Relaxed structures: GaAl6As7

In GaAl6As7, every As atom was replaced by P or Sb. Each began in the structure of GaAl6As7, and the atoms and the lattice relaxed within its symmetry.

GaAl6As7 (R3m), relaxed in r2SCAN (our DFT code):
{"group": "R3m", "cell": {"a": 4.015, "c": 68.807}, "sites": [["Al", "3a", 0, 0, 0], ["Al", "3a", 0, 0, 0.2857], ["Al", "3a", 0, 0, 0.4286], ["Al", "3a", 0, 0, 0.5714], ["Al", "3a", 0, 0, 0.7143], ["Al", "3a", 0, 0, 0.857], ["As", "3a", 0, 0, 0.0357], ["As", "3a", 0, 0, 0.1786], ["As", "3a", 0, 0, 0.3214], ["As", "3a", 0, 0, 0.4643], ["As", "3a", 0, 0, 0.6071], ["As", "3a", 0, 0, 0.75], ["As", "3a", 0, 0, 0.8928], ["Ga", "3a", 0, 0, 0.1429]]}

GaAl6As7 (R3m), relaxed in PBEsol (our DFT code):
{"group": "R3m", "cell": {"a": 4.012, "c": 68.751}, "sites": [["Al", "3a", 0, 0, 0], ["Al", "3a", 0, 0, 0.2857], ["Al", "3a", 0, 0, 0.4286], ["Al", "3a", 0, 0, 0.5714], ["Al", "3a", 0, 0, 0.7143], ["Al", "3a", 0, 0, 0.857], ["As", "3a", 0, 0, 0.0357], ["As", "3a", 0, 0, 0.1786], ["As", "3a", 0, 0, 0.3214], ["As", "3a", 0, 0, 0.4643], ["As", "3a", 0, 0, 0.6071], ["As", "3a", 0, 0, 0.7501], ["As", "3a", 0, 0, 0.8928], ["Ga", "3a", 0, 0, 0.1429]]}

GaAl6As7 (R3m), relaxed in PBEsol+D3(BJ) (VASP):
{"group": "R3m", "cell": {"a": 3.98, "c": 68.209}, "sites": [["Al", "3a", 0, 0, 0.143], ["Al", "3a", 0, 0, 0.2857], ["Al", "3a", 0, 0, 0.4286], ["Al", "3a", 0, 0, 0.5714], ["Al", "3a", 0, 0, 0.7143], ["Al", "3a", 0, 0, 0], ["As", "3a", 0, 0, 0.1072], ["As", "3a", 0, 0, 0.2499], ["As", "3a", 0, 0, 0.3929], ["As", "3a", 0, 0, 0.5357], ["As", "3a", 0, 0, 0.6786], ["As", "3a", 0, 0, 0.8215], ["As", "3a", 0, 0, 0.9642], ["Ga", "3a", 0, 0, 0.8571]]}

GaAl6As7 (R3m), relaxed in vdW-DF3-opt2 (Quantum ESPRESSO):
{"group": "R3m", "cell": {"a": 4.024, "c": 68.966}, "sites": [["Al", "3a", 0, 0, 0], ["Al", "3a", 0, 0, 0.143], ["Al", "3a", 0, 0, 0.2857], ["Al", "3a", 0, 0, 0.4286], ["Al", "3a", 0, 0, 0.5714], ["Al", "3a", 0, 0, 0.7143], ["As", "3a", 0, 0, 0.1072], ["As", "3a", 0, 0, 0.2499], ["As", "3a", 0, 0, 0.3929], ["As", "3a", 0, 0, 0.5357], ["As", "3a", 0, 0, 0.6786], ["As", "3a", 0, 0, 0.8214], ["As", "3a", 0, 0, 0.9643], ["Ga", "3a", 0, 0, 0.8571]]}

GaAl6As7 (R3m), relaxed in LDA (CP2K):
{"group": "R3m", "cell": {"a": 3.982, "c": 68.23}, "sites": [["Al", "3a", 0, 0, 0.2857], ["Al", "3a", 0, 0, 0.4286], ["Al", "3a", 0, 0, 0.5714], ["Al", "3a", 0, 0, 0.7143], ["Al", "3a", 0, 0, 0.857], ["Al", "3a", 0, 0, 0], ["As", "3a", 0, 0, 0.0357], ["As", "3a", 0, 0, 0.1786], ["As", "3a", 0, 0, 0.3214], ["As", "3a", 0, 0, 0.4643], ["As", "3a", 0, 0, 0.6071], ["As", "3a", 0, 0, 0.7501], ["As", "3a", 0, 0, 0.8928], ["Ga", "3a", 0, 0, 0.1429]]}

GaAl6P7 (R3m), relaxed in r2SCAN (our DFT code):
{"group": "R3m", "cell": {"a": 3.872, "c": 66.372}, "sites": [["Al", "3a", 0, 0, 0.143], ["Al", "3a", 0, 0, 0.2856], ["Al", "3a", 0, 0, 0.4286], ["Al", "3a", 0, 0, 0.5713], ["Al", "3a", 0, 0, 0.7143], ["Al", "3a", 0, 0, 0], ["Ga", "3a", 0, 0, 0.8571], ["P", "3a", 0, 0, 0.1072], ["P", "3a", 0, 0, 0.2499], ["P", "3a", 0, 0, 0.3929], ["P", "3a", 0, 0, 0.5357], ["P", "3a", 0, 0, 0.6786], ["P", "3a", 0, 0, 0.8215], ["P", "3a", 0, 0, 0.9642]]}

GaAl6P7 (R3m), relaxed in PBEsol+D3(BJ) (VASP):
{"group": "R3m", "cell": {"a": 3.835, "c": 65.738}, "sites": [["Al", "3a", 0, 0, 0.143], ["Al", "3a", 0, 0, 0.2856], ["Al", "3a", 0, 0, 0.4287], ["Al", "3a", 0, 0, 0.5713], ["Al", "3a", 0, 0, 0.7143], ["Al", "3a", 0, 0, 0], ["Ga", "3a", 0, 0, 0.8571], ["P", "3a", 0, 0, 0.1073], ["P", "3a", 0, 0, 0.2499], ["P", "3a", 0, 0, 0.3929], ["P", "3a", 0, 0, 0.5356], ["P", "3a", 0, 0, 0.6786], ["P", "3a", 0, 0, 0.8215], ["P", "3a", 0, 0, 0.9642]]}

GaAl6P7 (R3m), relaxed in vdW-DF3-opt2 (Quantum ESPRESSO):
{"group": "R3m", "cell": {"a": 3.886, "c": 66.61}, "sites": [["Al", "3a", 0, 0, 0], ["Al", "3a", 0, 0, 0.2857], ["Al", "3a", 0, 0, 0.4287], ["Al", "3a", 0, 0, 0.5713], ["Al", "3a", 0, 0, 0.7144], ["Al", "3a", 0, 0, 0.857], ["Ga", "3a", 0, 0, 0.1429], ["P", "3a", 0, 0, 0.0358], ["P", "3a", 0, 0, 0.1785], ["P", "3a", 0, 0, 0.3214], ["P", "3a", 0, 0, 0.4644], ["P", "3a", 0, 0, 0.6071], ["P", "3a", 0, 0, 0.7501], ["P", "3a", 0, 0, 0.8927]]}

GaAl6P7 (R3m), relaxed in LDA (CP2K):
{"group": "R3m", "cell": {"a": 3.837, "c": 65.761}, "sites": [["Al", "3a", 0, 0, 0], ["Al", "3a", 0, 0, 0.2857], ["Al", "3a", 0, 0, 0.4287], ["Al", "3a", 0, 0, 0.5714], ["Al", "3a", 0, 0, 0.7144], ["Al", "3a", 0, 0, 0.857], ["Ga", "3a", 0, 0, 0.1429], ["P", "3a", 0, 0, 0.0358], ["P", "3a", 0, 0, 0.1785], ["P", "3a", 0, 0, 0.3214], ["P", "3a", 0, 0, 0.4643], ["P", "3a", 0, 0, 0.6071], ["P", "3a", 0, 0, 0.7501], ["P", "3a", 0, 0, 0.8928]]}

GaAl6Sb7 (R3m), relaxed in r2SCAN (our DFT code):
{"group": "R3m", "cell": {"a": 4.366, "c": 74.765}, "sites": [["Al", "3a", 0, 0, 0], ["Al", "3a", 0, 0, 0.2857], ["Al", "3a", 0, 0, 0.4287], ["Al", "3a", 0, 0, 0.5713], ["Al", "3a", 0, 0, 0.7144], ["Al", "3a", 0, 0, 0.8569], ["Ga", "3a", 0, 0, 0.1429], ["Sb", "3a", 0, 0, 0.0358], ["Sb", "3a", 0, 0, 0.1784], ["Sb", "3a", 0, 0, 0.3214], ["Sb", "3a", 0, 0, 0.4645], ["Sb", "3a", 0, 0, 0.6071], ["Sb", "3a", 0, 0, 0.7502], ["Sb", "3a", 0, 0, 0.8927]]}

GaAl6Sb7 (R3m), relaxed in PBEsol (our DFT code):
{"group": "R3m", "cell": {"a": 4.352, "c": 74.49}, "sites": [["Al", "3a", 0, 0, 0.1431], ["Al", "3a", 0, 0, 0.2856], ["Al", "3a", 0, 0, 0.4287], ["Al", "3a", 0, 0, 0.5713], ["Al", "3a", 0, 0, 0.7143], ["Al", "3a", 0, 0, 0], ["Ga", "3a", 0, 0, 0.8571], ["Sb", "3a", 0, 0, 0.1073], ["Sb", "3a", 0, 0, 0.2498], ["Sb", "3a", 0, 0, 0.3929], ["Sb", "3a", 0, 0, 0.5355], ["Sb", "3a", 0, 0, 0.6786], ["Sb", "3a", 0, 0, 0.8216], ["Sb", "3a", 0, 0, 0.9642]]}

GaAl6Sb7 (R3m), relaxed in PBEsol+D3(BJ) (VASP):
{"group": "R3m", "cell": {"a": 4.315, "c": 73.857}, "sites": [["Al", "3a", 0, 0, 0], ["Al", "3a", 0, 0, 0.2857], ["Al", "3a", 0, 0, 0.4288], ["Al", "3a", 0, 0, 0.5713], ["Al", "3a", 0, 0, 0.7144], ["Al", "3a", 0, 0, 0.8569], ["Ga", "3a", 0, 0, 0.1428], ["Sb", "3a", 0, 0, 0.0358], ["Sb", "3a", 0, 0, 0.1783], ["Sb", "3a", 0, 0, 0.3214], ["Sb", "3a", 0, 0, 0.4646], ["Sb", "3a", 0, 0, 0.6071], ["Sb", "3a", 0, 0, 0.7502], ["Sb", "3a", 0, 0, 0.8927]]}

GaAl6Sb7 (R3m), relaxed in vdW-DF3-opt2 (Quantum ESPRESSO):
{"group": "R3m", "cell": {"a": 4.376, "c": 74.9}, "sites": [["Al", "3a", 0, 0, 0.1431], ["Al", "3a", 0, 0, 0.2856], ["Al", "3a", 0, 0, 0.4287], ["Al", "3a", 0, 0, 0.5713], ["Al", "3a", 0, 0, 0.7143], ["Al", "3a", 0, 0, 0], ["Ga", "3a", 0, 0, 0.8571], ["Sb", "3a", 0, 0, 0.1073], ["Sb", "3a", 0, 0, 0.2498], ["Sb", "3a", 0, 0, 0.3929], ["Sb", "3a", 0, 0, 0.5355], ["Sb", "3a", 0, 0, 0.6786], ["Sb", "3a", 0, 0, 0.8216], ["Sb", "3a", 0, 0, 0.9642]]}

GaAl6Sb7 (R3m), relaxed in LDA (CP2K):
{"group": "R3m", "cell": {"a": 4.312, "c": 73.808}, "sites": [["Al", "3a", 0, 0, 0], ["Al", "3a", 0, 0, 0.2857], ["Al", "3a", 0, 0, 0.4287], ["Al", "3a", 0, 0, 0.5713], ["Al", "3a", 0, 0, 0.7144], ["Al", "3a", 0, 0, 0.8569], ["Ga", "3a", 0, 0, 0.1429], ["Sb", "3a", 0, 0, 0.0358], ["Sb", "3a", 0, 0, 0.1784], ["Sb", "3a", 0, 0, 0.3214], ["Sb", "3a", 0, 0, 0.4645], ["Sb", "3a", 0, 0, 0.6071], ["Sb", "3a", 0, 0, 0.7502], ["Sb", "3a", 0, 0, 0.8927]]}

GaAl6P7 (R3m), held on the lattice of GaAl6As7, relaxed in r2SCAN (our DFT code):
{"group": "R3m", "cell": {"a": 4.015, "c": 68.807}, "sites": [["Al", "3a", 0, 0, 0.143], ["Al", "3a", 0, 0, 0.2857], ["Al", "3a", 0, 0, 0.4286], ["Al", "3a", 0, 0, 0.5714], ["Al", "3a", 0, 0, 0.7143], ["Al", "3a", 0, 0, 0], ["Ga", "3a", 0, 0, 0.8571], ["P", "3a", 0, 0, 0.1072], ["P", "3a", 0, 0, 0.2499], ["P", "3a", 0, 0, 0.3929], ["P", "3a", 0, 0, 0.5357], ["P", "3a", 0, 0, 0.6786], ["P", "3a", 0, 0, 0.8214], ["P", "3a", 0, 0, 0.9643]]}

GaAl6P7 (R3m), held on the lattice of GaAl6As7, relaxed in PBEsol (our DFT code):
{"group": "R3m", "cell": {"a": 4.012, "c": 68.751}, "sites": [["Al", "3a", 0, 0, 0], ["Al", "3a", 0, 0, 0.2857], ["Al", "3a", 0, 0, 0.4286], ["Al", "3a", 0, 0, 0.5714], ["Al", "3a", 0, 0, 0.7143], ["Al", "3a", 0, 0, 0.857], ["Ga", "3a", 0, 0, 0.1429], ["P", "3a", 0, 0, 0.0358], ["P", "3a", 0, 0, 0.1786], ["P", "3a", 0, 0, 0.3214], ["P", "3a", 0, 0, 0.4643], ["P", "3a", 0, 0, 0.6071], ["P", "3a", 0, 0, 0.7501], ["P", "3a", 0, 0, 0.8928]]}

GaAl6P7 (R3m), held on the lattice of GaAl6As7, relaxed in PBEsol+D3(BJ) (VASP):
{"group": "R3m", "cell": {"a": 3.981, "c": 68.21}, "sites": [["Al", "3a", 0, 0, 0], ["Al", "3a", 0, 0, 0.2857], ["Al", "3a", 0, 0, 0.4286], ["Al", "3a", 0, 0, 0.5714], ["Al", "3a", 0, 0, 0.7143], ["Al", "3a", 0, 0, 0.857], ["Ga", "3a", 0, 0, 0.1429], ["P", "3a", 0, 0, 0.0358], ["P", "3a", 0, 0, 0.1785], ["P", "3a", 0, 0, 0.3214], ["P", "3a", 0, 0, 0.4643], ["P", "3a", 0, 0, 0.6071], ["P", "3a", 0, 0, 0.7501], ["P", "3a", 0, 0, 0.8928]]}

GaAl6P7 (R3m), held on the lattice of GaAl6As7, relaxed in vdW-DF3-opt2 (Quantum ESPRESSO):
{"group": "R3m", "cell": {"a": 4.024, "c": 68.966}, "sites": [["Al", "3a", 0, 0, 0.143], ["Al", "3a", 0, 0, 0.2857], ["Al", "3a", 0, 0, 0.4286], ["Al", "3a", 0, 0, 0.5714], ["Al", "3a", 0, 0, 0.7143], ["Al", "3a", 0, 0, 0], ["Ga", "3a", 0, 0, 0.8571], ["P", "3a", 0, 0, 0.1072], ["P", "3a", 0, 0, 0.2499], ["P", "3a", 0, 0, 0.3929], ["P", "3a", 0, 0, 0.5357], ["P", "3a", 0, 0, 0.6786], ["P", "3a", 0, 0, 0.8214], ["P", "3a", 0, 0, 0.9643]]}

GaAl6P7 (R3m), held on the lattice of GaAl6As7, relaxed in LDA (CP2K):
{"group": "R3m", "cell": {"a": 3.982, "c": 68.231}, "sites": [["Al", "3a", 0, 0, 0], ["Al", "3a", 0, 0, 0.2857], ["Al", "3a", 0, 0, 0.4286], ["Al", "3a", 0, 0, 0.5714], ["Al", "3a", 0, 0, 0.7143], ["Al", "3a", 0, 0, 0.857], ["Ga", "3a", 0, 0, 0.1429], ["P", "3a", 0, 0, 0.0358], ["P", "3a", 0, 0, 0.1786], ["P", "3a", 0, 0, 0.3214], ["P", "3a", 0, 0, 0.4643], ["P", "3a", 0, 0, 0.6071], ["P", "3a", 0, 0, 0.7501], ["P", "3a", 0, 0, 0.8928]]}
